LuCuNCl (P3m1)

This crystal was derived from LuCuPI (P3m1; itself made from ScCuS2 by substitution) by replacing P by N, then replacing I by Cl.

Structure relaxed by PBEsol in the program VASP. Also run on that structure: the hybrid HSE06+D3(BJ) (VASP). Relaxed separately: the machine-learned potential PET-OMat-S.

A machine-learned potential finds that this structure, once disturbed, distorts and gains at least 86 meV per atom.

The crystal is trigonal (P3m1). Its primitive cell in POSCAR format:
LuCuNCl
1.0
3.5593 0 0
-1.7797 3.0825 0
0 0 6.0421
N Cu Cl Lu
1 1 1 1
Direct
0.6667 0.3333 0.8
0.6667 0.3333 0.4959
0 0 0.2446
0.3333 0.6667 0.9023

Lu has 3 Cl at 2.92 and 3 N at 2.15 Å; Cu has 3 Cl at 2.56 and 1 N at 1.84 Å.

Property | Method and value
Band gap (eV) | PBEsol gives 1.52, HSE06+D3(BJ) gives 3.14
Formation energy (eV/atom) | PBEsol gives −1.116, PET-OMat-S gives −1.136
Volume per atom (Å³) | PBEsol gives 16.57, PET-OMat-S gives 17.57
Harmonic-mean electron mass (m_e) | PBEsol gives 0.446
Harmonic-mean hole mass (m_e) | PBEsol gives 1.99
Mean electronic permittivity | PBEsol gives 6.36

In PBEsol the gap is indirect; the valence edge is mainly Cu d and N p. Local-orbital PBE+D3(BJ) in the program CP2K has no result, as it failed a test of convergence. mBJ in the program VASP has no result, as it failed a test of convergence.

At 0 K, PBEsol finds it unstable, with imaginary vibration at the zone centre (down to 89i cm⁻¹).

Computing times, on virtual CPUs of a shared server
Method | k-points | One run
PBEsol (VASP) | 9×9×4 | not given
HSE06+D3(BJ) (VASP) | 5×5×3 | not given
G0W0@PBE (ABINIT) | 4×4×2 | 6.9 min on 8 CPUs
PET-OMat-S | n/a | under 1 s on 1 CPU
One run is the wall time to compute the 4-atom cell from scratch, at fixed geometry with those k-points, plus any analysis of its bands, orbitals and charges, which differs between methods.